YFe2C2 (Fddd)

The starting structure is that of YNi2B2 (C2/c), with Ni replaced by Fe, and B replaced by C.

Method
VASP relaxed the atoms and the lattice in PBE, with PBE PAW potentials (C, Fe_pv, Y_sv), a 520 eV cutoff, Gaussian smearing of 0.1 eV and 6×6×6 k-points along the computed cell's own vectors. The spins are collinear and spin–orbit coupling is left out, so no moment has an orbital part. An atom's moment is the part within a sphere round it, so the atoms' moments needn't add up to the cell's.

Computing times, on virtual CPUs of a shared Intel Xeon server
Method | k-points | Work | Runs | Total CPU time
PBE (VASP) | 6×6×6 | 1 cell of 10 atoms, relaxed | 5 | 3.1 h
A total includes any relaxation, mostly from another method's geometry, and further runs for band edges, spin states, other properties or references, whose cells and meshes can differ.

The atoms moved far, or the cell changed much in shape, as it relaxed. So its bonds may not be those of the starting structure. The PBE formation energy is against the pure elements, each relaxed by the same method, and has no fitted corrections. In a test on known compounds, such values lay typically 0.05 eV per atom from measured enthalpies, and over 0.18 in one case of ten. It doesn't show whether the crystal is stable against other compounds.

Results
Property | Method and value
Net spin moment of the 10-atom cell | PBE gives 0.00 μB
Formation energy | PBE gives −0.278 eV/atom
Volume | PBE gives 11.22 Å³ per atom

In PBE the state given has no atom with a moment of 0.1 μB or more, and no gap or one of under 0.1 eV. Its spins started with sizes of 3 μB on Fe. The crystal was first relaxed from a start with parallel spins, and two other patterns of signs were then tried at that geometry. Both ended with much the same moments as the first. An order that wasn't tried may lie lower. The relaxation kept the symmetry of the atoms and their starting spins. Any distortions of under 0.02 Å were then averaged out. The crystal started in the space group C2/c and ended in Fddd.

Structure
The crystal is orthorhombic, Fddd (No. 70, origin choice 1), with a = 5.930 Å, b = 8.408 Å, c = 8.997 Å. These and the sites are of the conventional cell, and the computed one has 10 atoms.

Element | Site | Position | Spin moment in PBE (μB)
C | 16f | 0, 0.1871, 0 | 0.00
Fe | 16g | 0, 0, 0.1337 | 0.00
Y | 8b | 0, 0, 1/2 | 0.00